Crystal record: TaPt6Sn (P4/mmm)

TaPt6Sn was modelled from TaPt6Ga (P4/mmm) by replacing Ga by Sn.

r2SCAN: meta-GGA DFT (our DFT code), gave the structure
HSE06: hybrid DFT (our DFT code), relaxed for itself
PBEsol: plane-wave DFT (our DFT code), relaxed for itself
PET-MAD-S 1.6: machine-learned potential, relaxed for itself

Computing times, on virtual CPUs of a shared AMD EPYC server
Method | k-points | One run
r2SCAN (our DFT code) | 9×9×5 | 53 s on 1 CPU
PBEsol (our DFT code) | 9×9×5 | 37 s on 1 CPU
LAK (VASP) | 9×9×5 | not given
TM (VASP) | 9×9×5 | not given
HSE06 (our DFT code) | 7×7×4 | 46 s on 4 CPUs
PET-MAD-S 1.6 | n/a | under 1 s on 1 CPU
One run is the wall time to compute the 8-atom cell from scratch, at fixed geometry with those k-points, plus any analysis of its bands, orbitals and charges, which differs between methods.

HSE06 tends to make a metal's bands too wide and its moments too large, so a GGA is often nearer to measurement. The density of states is a broadened average over interpolated bands, and can be 20% or more from the value at the Fermi level itself.

{"space_group": "P4/mmm (No. 123)", "abc_angstrom": [3.994, 3.994, 8.043], "angles": [90, 90, 90], "sites": [["Sn", "1b", 0, 0, 0.5], ["Ta", "1a", 0, 0, 0], ["Pt", "1c", 0.5, 0.5, 0], ["Pt", "1d", 0.5, 0.5, 0.5], ["Pt", "4i", 0, 0.5, 0.237]]}

Property | r2SCAN | HSE06 | PBEsol | PET-MAD-S 1.6
Formation energy (eV/atom) | −0.554 | −0.686 | −0.549 | −0.568
Volume per atom (Å³) | 16.03 | 15.90 | 15.80 | 16.06
Bulk modulus (GPa) | 237 | 242 | 246 | 180
Density of states at E_F (states/eV per atom) | 0.47 | 0.38 | 0.53 | n/a
Shear modulus (GPa) | 73 | n/a | 78 | 68
Debye temperature from elasticity (K) | 260 | n/a | 268 | 250
Highest phonon at Γ (cm⁻¹) | n/a | 178 | 177 | 161

It has no band gap in r2SCAN, and the states at the Fermi level are mainly Pt d and Ta d. It has none in HSE06 either.

At 0 K, PBEsol finds no imaginary vibration at the zone centre.